Relaxed structures: Al4P3As

In strained Al4P3As, one Al atom in 16 (next to 4 P) was replaced by Mg, Cd or Hg. All runs used one cell of 32 atoms, in which the atoms and the lattice normal to the strained plane relaxed.

Al4P3As (Amm2), under -1.2% of biaxial strain in the (001) plane, relaxed in LDA (VASP):
{"group": "Amm2", "cell": {"a": 3.838, "b": 7.675, "c": 11.116}, "sites": [["Al", "2a", 0, 0, 0.0006], ["Al", "2a", 0, 0, 0.4952], ["Al", "4e", 0.5, 0.2453, 0.2521], ["As", "2b", 0.5, 0, 0.6252], ["P", "2b", 0.5, 0, 0.1249], ["P", "4d", 0, 0.2491, 0.875]]}

Mg substituting for Al (next to 4 P) in Al4P3As (Amm2), under -1.2% of biaxial strain in the (001) plane, 1 in 16, relaxed in LDA (VASP):
{"group": "Cmm2", "cell": {"a": 7.675, "b": 15.35, "c": 11.239}, "sites": [["Al", "2a", 0, 0, 0.5061], ["Al", "2b", 0, 0.5, 0.5051], ["Al", "2b", 0, 0.5, 0.9979], ["Al", "4e", 0, 0.2479, 0.4988], ["Al", "4e", 0, 0.2511, 0.0087], ["Al", "8f", 0.2468, 0.3772, 0.7465], ["Al", "8f", 0.2498, 0.1291, 0.2489], ["As", "4c", 0.25, 0.25, 0.8747], ["As", "4d", 0.2496, 0, 0.374], ["Mg", "2a", 0, 0, 0.001], ["P", "4c", 0.25, 0.25, 0.3773], ["P", "4d", 0.2402, 0.5, 0.8671], ["P", "4e", 0, 0.1252, 0.6258], ["P", "4e", 0, 0.1299, 0.1312], ["P", "4e", 0, 0.3726, 0.6211], ["P", "4e", 0, 0.3773, 0.1254]]}

Cd substituting for Al (next to 4 P) in Al4P3As (Amm2), under -1.2% of biaxial strain in the (001) plane, 1 in 16, relaxed in LDA (VASP):
{"group": "Cmm2", "cell": {"a": 7.675, "b": 15.35, "c": 11.24}, "sites": [["Al", "2a", 0, 0, 0.5055], ["Al", "2b", 0, 0.5, 0.0012], ["Al", "2b", 0, 0.5, 0.5043], ["Al", "4e", 0, 0.2478, 0.4989], ["Al", "4e", 0, 0.2512, 0.0069], ["Al", "8f", 0.2468, 0.3763, 0.746], ["Al", "8f", 0.2499, 0.3711, 0.2493], ["As", "4c", 0.25, 0.25, 0.8752], ["As", "4d", 0.2494, 0, 0.3742], ["Cd", "2a", 0, 0, 0.0007], ["P", "4c", 0.25, 0.25, 0.3776], ["P", "4d", 0.2369, 0.5, 0.8661], ["P", "4e", 0, 0.1249, 0.626], ["P", "4e", 0, 0.131, 0.1316], ["P", "4e", 0, 0.3728, 0.6209], ["P", "4e", 0, 0.3766, 0.1259]]}

Hg substituting for Al (next to 4 P) in Al4P3As (Amm2), under -1.2% of biaxial strain in the (001) plane, 1 in 16, relaxed in LDA (VASP):
{"group": "Cmm2", "cell": {"a": 7.675, "b": 15.35, "c": 11.239}, "sites": [["Al", "2a", 0, 0, 0.5055], ["Al", "2b", 0, 0.5, 0.002], ["Al", "2b", 0, 0.5, 0.5042], ["Al", "4e", 0, 0.2479, 0.4991], ["Al", "4e", 0, 0.2509, 0.0055], ["Al", "8f", 0.2468, 0.3761, 0.7459], ["Al", "8f", 0.2494, 0.3712, 0.2494], ["As", "4c", 0.25, 0.25, 0.8753], ["As", "4d", 0.2494, 0, 0.3744], ["Hg", "2a", 0, 0, 0.0004], ["P", "4c", 0.25, 0.25, 0.3776], ["P", "4d", 0.2365, 0.5, 0.8663], ["P", "4e", 0, 0.1248, 0.6261], ["P", "4e", 0, 0.1312, 0.132], ["P", "4e", 0, 0.3729, 0.621], ["P", "4e", 0, 0.3761, 0.1259]]}
